Trigonal Ge4MgSSe4 from first principles

Ge4MgSSe4 was built from Pb4SnSSe4 (R3m; itself made from Pb4SnSe5 by substitution) by replacing Pb by Ge, then replacing Sn by Mg.

How was it computed?
We optimised the atoms and lattice with plane-wave PBEsol, keeping the symmetry. For comparison we relaxed it with the hybrid HSE06 and the machine-learned potential MACE-MPA-0.

Computing times, on virtual CPUs of a shared AMD EPYC server
Method | k-points | One run
PBEsol | 9×9×9 | 2.2 min on 1 CPU
r2SCAN | 9×9×9 | 2.5 min on 1 CPU
HSE06 | 9×9×9 | 97 s on 16 CPUs
HISS | 4×4×4 | 2.2 min on 2 CPUs
MACE-MPA-0 | n/a | under 1 s on 1 CPU
One run is the wall time to compute the 10-atom cell from scratch, at fixed geometry with those k-points, plus any analysis of its bands, orbitals and charges, which differs between methods. Semilocal runs correct the energies, forces and stresses of HISS for a coarse k-mesh, and a single run's time leaves them out.

A machine-learned potential finds that this structure, once disturbed, distorts and gains at least 13 meV per atom. The formation energy's elemental references include the S8 molecule.

Where are the atoms?
data_Ge4MgSSe4
_symmetry_space_group_name_H-M 'R3m'
_symmetry_Int_Tables_number 160
_cell_length_a 3.9
_cell_length_b 3.9
_cell_length_c 47.822
_cell_angle_alpha 90
_cell_angle_beta 90
_cell_angle_gamma 120
loop_
_atom_site_label
_atom_site_fract_x
_atom_site_fract_y
_atom_site_fract_z
S1 0 0 0.3034
Se1 0 0 0.5015
Se2 0 0 0.9029
Se3 0 0 0.6988
Se4 0 0 0.1002
Mg1 0 0 0.9959
Ge1 0 0 0.3977
Ge2 0 0 0.7985
Ge3 0 0 0.1998
Ge4 0 0 0.6012

What does the calculation predict?
Property | PBEsol | HSE06 | MACE-MPA-0
Band gap (eV) | 0.40 | 1.04 | n/a
Formation energy (eV/atom) | −0.448 | −0.401 | −0.414
Volume per atom (Å³) | 21.00 | 22.37 | 22.37
Bulk modulus (GPa) | n/a | n/a | 29
Harmonic-mean electron mass (m_e) | 0.229 | 0.280 | n/a

In PBEsol the gap is indirect.

What is known of its stability?
At 0 K, PBEsol finds no imaginary vibration at the zone centre, though r2SCAN in a DFT program finds it unstable against strain.